Relaxed structures: La3Sc2N5

In La3Sc2N5 at 6 GPa, every N atom was replaced by P or As. Each began in the structure of La3Sc2N5, and the atoms and the lattice relaxed at 6 GPa within its symmetry.

La3Sc2P5 (C2/m), at 6 GPa, relaxed in PBEsol (VASP):
{"group": "C2/m", "cell": {"a": 13.008, "b": 3.949, "c": 9.689, "beta": 119.26}, "sites": [["La", "2b", 0, 0.5, 0], ["La", "4i", 0.0984, 0, 0.3893], ["P", "2d", 0, 0.5, 0.5], ["P", "4i", 0.1183, 0, 0.9083], ["P", "4i", 0.214, 0.5, 0.2919], ["Sc", "4i", 0.1958, 0.5, 0.7986]]}

La3Sc2As5 (C2/m), at 6 GPa, relaxed in PBEsol (VASP):
{"group": "C2/m", "cell": {"a": 13.29, "b": 4.048, "c": 9.928, "beta": 119.24}, "sites": [["As", "2d", 0, 0.5, 0.5], ["As", "4i", 0.1184, 0, 0.9088], ["As", "4i", 0.2138, 0.5, 0.2929], ["La", "2b", 0, 0.5, 0], ["La", "4i", 0.0981, 0, 0.3885], ["Sc", "4i", 0.1951, 0.5, 0.7969]]}
